Relaxed structures: BaCO3

In BaCO3, one Ba atom in 6 was replaced by Na, K or La. All runs used one cell of 30 atoms, in which the atoms and the lattice relaxed.

BaCO3 (Ama2), relaxed in PBEsol:
{"group": "Ama2", "cell": {"a": 9.266, "b": 7.076, "c": 4.868}, "sites": [["Ba", "4a", 0, 0, 0.9963], ["C", "4b", 0.25, 0.151, 0.4195], ["O", "4b", 0.25, 0.1424, 0.1547], ["O", "8c", 0.1275, 0.1571, 0.5473]]}

Na substituting for Ba in BaCO3 (Ama2), 1 in 6, spin-polarized, relaxed in PBEsol:
30
Lattice="-0.2721 7.2273 0 -0.136 3.6137 -7.1066 -9.1134 0.351 0" pbc="T T T"
Ba -4.693 3.789 -7.086
O -3.835 6.355 -6.87
O -1.687 7.017 -6.93
O -7.971 7.789 -6.93
O -5.822 8.45 -6.87
O -2.07 3.537 -6.211
O -7.315 4.041 -6.211
C -2.264 2.856 -5.159
C -7.122 4.723 -5.159
O -3.494 2.644 -4.755
O -5.891 4.935 -4.755
Ba -0.272 7.227 -4.707
Ba -4.829 7.403 -4.628
O -1.291 2.354 -4.483
O -8.095 5.224 -4.483
O -2.619 6.008 -3.969
O -7.038 8.798 -3.969
C -2.482 6.092 -2.683
C -7.176 8.714 -2.683
Ba -4.693 3.789 -2.595
Ba -0.136 3.614 -2.291
O -8.085 1.502 -2.174
O -1.3 6.076 -2.174
O -5.829 1.423 -1.963
O -3.556 6.155 -1.963
O -2.53 2.579 -1.641
O -6.855 4.999 -1.641
C -2.583 2.906 -0.382
C -6.803 4.673 -0.382
Na -0.272 7.227 -0.371

Na substituting for Ba in BaCO3 (Ama2), 1 in 6, spin-polarized, relaxed in r2SCAN:
30
Lattice="-0.3184 7.2487 0 -0.1592 3.6243 -7.1296 -9.1394 0.4094 0" pbc="T T T"
Ba -4.729 3.829 -7.124
O -1.765 7.111 -6.954
O -8.012 7.796 -6.954
O -3.89 6.422 -6.859
O -5.886 8.485 -6.859
O -2.057 3.555 -6.231
O -7.4 4.103 -6.231
C -2.275 2.881 -5.184
C -7.183 4.777 -5.184
O -3.504 2.685 -4.791
O -5.954 4.973 -4.791
Ba -0.318 7.249 -4.717
Ba -4.888 7.453 -4.568
O -1.321 2.365 -4.498
O -8.137 5.293 -4.498
O -2.668 5.883 -3.98
O -7.108 9.024 -3.98
C -2.532 6.096 -2.712
C -7.244 8.81 -2.712
Ba -4.729 3.829 -2.625
Ba -0.159 3.624 -2.302
O -8.1 1.534 -2.196
O -1.357 6.124 -2.196
O -5.851 1.408 -2.01
O -3.607 6.25 -2.01
O -2.571 2.564 -1.598
O -6.887 5.094 -1.598
C -2.626 2.947 -0.359
C -6.831 4.711 -0.359
Na -0.318 7.249 -0.416

Na substituting for Ba in BaCO3 (Ama2), 1 in 6, spin-polarized, relaxed in HSE06:
30
Lattice="-0.1833 7.3754 0 -0.0917 3.6877 -7.2545 -9.1856 0.2435 0" pbc="T T T"
O -3.774 6.363 -7.06
O -1.609 6.942 -7.056
O -7.943 8.052 -7.056
O -5.778 8.631 -7.06
O -2.046 3.509 -6.36
O -7.323 4.11 -6.36
C -2.251 2.905 -5.274
C -7.118 4.714 -5.274
O -3.459 2.711 -4.867
O -5.91 4.908 -4.867
Ba -4.776 7.497 -4.884
Ba -0.183 7.375 -4.824
O -1.278 2.47 -4.579
O -8.091 5.149 -4.579
O -2.544 6.412 -3.982
O -7.008 8.582 -3.982
C -2.406 6.25 -2.719
C -7.147 8.745 -2.719
Ba -4.684 3.809 -2.511
O -8.139 1.459 -2.221
Ba -0.092 3.688 -2.154
O -1.23 6.16 -2.221
O -5.906 1.479 -1.993
O -3.463 6.14 -1.993
O -2.492 2.548 -1.658
O -6.877 5.071 -1.658
Na -0.183 7.375 -0.468
C -2.552 2.822 -0.398
C -6.817 4.797 -0.398
Ba -4.776 7.497 -0.107

K substituting for Ba in BaCO3 (Ama2), 1 in 6, relaxed in PBEsol:
30
Lattice="-0.0001 7.1354 0 0 3.5677 -7.3626 -9.301 0.0002 0" pbc="T T T"
O -1.235 6.156 -7.157
O -8.066 8.115 -7.157
O -3.495 5.998 -7.149
O -5.806 8.273 -7.149
O -7.006 4.474 -6.53
O -2.295 9.797 -6.53
C -6.952 4.608 -5.258
C -2.349 9.663 -5.258
Ba -4.651 7.135 -4.99
Ba 0 7.135 -5.011
O -3.522 2.475 -4.693
O -5.779 4.661 -4.693
O -1.269 2.418 -4.568
O -8.032 4.718 -4.568
O -2.343 6.411 -4.111
O -6.958 7.86 -4.111
C -2.346 6.103 -2.856
C -6.955 8.168 -2.856
Ba -4.651 3.568 -2.481
Ba 0 3.568 -2.358
O -8.069 1.233 -2.261
O -5.811 1.161 -2.257
O -1.232 5.903 -2.261
O -3.49 5.975 -2.257
O -2.371 2.506 -1.699
O -6.931 4.63 -1.699
C -2.356 2.511 -0.408
C -6.945 4.625 -0.408
Ba -4.651 7.136 -0.058
K 0 7.135 -0.145

La substituting for Ba in BaCO3 (Ama2), 1 in 6, relaxed in PBEsol:
30
Lattice="0.0161 7.0755 0 0.0081 3.5378 -7.2716 -8.9669 -0.0189 0" pbc="T T T"
Ba -4.475 3.528 -7.237
O -0.98 5.795 -7.108
O -7.955 8.337 -7.108
O -3.245 5.954 -6.941
O -5.689 8.178 -6.941
O -6.877 4.504 -6.597
O -2.058 9.628 -6.597
C -6.796 4.601 -5.299
C -2.139 9.531 -5.299
Ba 0.016 7.076 -4.894
O -3.329 2.428 -4.754
O -5.621 4.629 -4.754
Ba -4.467 7.066 -4.797
O -1.059 2.44 -4.622
O -7.892 4.617 -4.622
O -2.172 5.82 -4.029
O -6.763 8.313 -4.029
C -2.215 5.934 -2.744
C -6.72 8.198 -2.744
Ba -4.475 3.528 -2.525
Ba 0.008 3.538 -2.435
O -5.588 1.087 -2.153
O -3.362 5.969 -2.153
O -1.09 6.058 -2.091
O -7.845 8.075 -2.091
O -2.257 2.342 -1.674
O -6.694 4.715 -1.674
C -2.188 2.309 -0.384
C -6.762 4.748 -0.384
La 0.016 7.076 -0.135
